Computed properties of Ta3NbN2 (P3m1)

This crystal was derived from Ta3MoN2 (P3m1; itself made from Ta2N by substitution) by replacing Mo by Nb.

The geometry is from PBEsol (420 eV cutoff) under symmetry constraints. Values from the machine-learned potential PET-OMat-S follow a separate relaxation.

Computing times, on virtual CPUs of a shared AMD EPYC server
Method | k-points | One run
PBEsol | 15×15×4 | 39 s on 1 CPU
r2SCAN | 15×15×4 | 65 s on 1 CPU
HSE06 | 12×12×3 | 94 s on 4 CPUs
HSEsol+SOC | 12×12×3 | 3 min on 12 CPUs
PET-OMat-S | n/a | under 1 s on 1 CPU
PBEsol+DMFT (w2dynamics) | 16×16×6 | not given
One run is the wall time to compute the 6-atom cell from scratch, at fixed geometry with those k-points, plus any analysis of its bands, orbitals and charges, which differs between methods. DMFT's k-points and times are for primitive cells, which can have fewer atoms, and one run covers its bands and all the iterations of its loop.

The plasma energy is the unscreened one, from the bands' slopes on the Fermi surface, which was sampled on a fine grid of its own, and not on the k-mesh. It is not the plasmon's energy, which is shifted by transitions between bands. Among metals that have been measured, Drude fits to optical data mostly come within 10% of such values for simple and noble metals. They are up to about 40% lower for transition metals and their compounds, and lower still for strongly correlated ones. The mean over directions is a root mean square. Spin-orbit coupling can matter with Ta: in tests on metals with 5d elements, it lowered the plasma energy by 5% typically and 17% at most. The resistivity is only the part that phonons cause in a perfect, ordered crystal, by the Boltzmann equation with harmonic phonons and no thermal expansion. In tests, half of 74 compounds measured 1.1 to 2 times r2SCAN's value, or 1.2 to 2.1 times PBEsol's, in part from their defects. A quarter measured more, carbides often several times as much, and a few about a third less than was computed. Spin-orbit coupling is left out, and can matter with Ta: in tests with Ta, W, Re, Ir and Pt, leaving it out put the resistivity 4 to 36% low. The mean over directions is the inverse of the mean conductivity, and is near a polycrystal's value.

The crystal is trigonal (P3m1). Its primitive cell in extended XYZ format, in Å:
6
Lattice="3.0926 0 0 -1.5463 2.6783 0 0 0 9.6073" pbc="T T T"
N 0 1.786 0.018
N 0 1.786 4.795
Nb 0 0 8.407
Ta 0 0 3.586
Ta 1.546 0.893 1.208
Ta 1.546 0.893 6.004

Property | PBEsol | PET-OMat-S
Formation energy (eV/atom) | −0.942 | −0.829
Volume per atom (Å³) | 13.26 | 13.63
Resistivity from phonons at 300 K (mean over directions), in μΩ cm | 15.0 | n/a
Drude plasma energy (mean over directions), in eV | 5.97 | n/a

It has no band gap in PBEsol, and the states at the Fermi level are mainly Ta d and Nb d. It has none in HSE06 or HSEsol+SOC either. r2SCAN in a DFT program disagrees on the resistivity from phonons at 300 K (mean over directions), giving 18.8 μΩ cm. Dynamical mean-field theory (PBEsol+DMFT in w2dynamics; U = 3.1 eV and J = 0.48 eV on Nb d; a static U of 6 eV on N p) describes the paramagnet at 600 K. Such results depend on U and J, and some true Mott insulators stay metals. The paramagnet is a Fermi liquid. It has a mass enhancement of 1.0 and no large unscreened d moment.

At 0 K, PBEsol finds no imaginary vibration in a supercell of 300 atoms.